Relaxed structures: ZrPtPd2Ge2

In ZrPtPd2Ge2, every Zr atom was replaced by Ti or Hf. Each began in the structure of ZrPtPd2Ge2, and the atoms and the lattice relaxed within its symmetry.

TiPtPd2Ge2 (P2/m), held on the lattice of ZrPtPd2Ge2, relaxed in PBE (GPAW):
{"group": "P2/m", "cell": {"a": 6.237, "b": 4.039, "c": 8.471, "beta": 109.56}, "sites": [["Ge", "2m", 0.2456, 0, 0.0496], ["Ge", "2n", 0.4521, 0.5, 0.6581], ["Pd", "2m", 0.2355, 0, 0.7439], ["Pd", "2n", 0.0728, 0.5, 0.1865], ["Pt", "1e", 0.5, 0.5, 0], ["Pt", "1f", 0, 0.5, 0.5], ["Ti", "2m", 0.2589, 0, 0.4072]]}
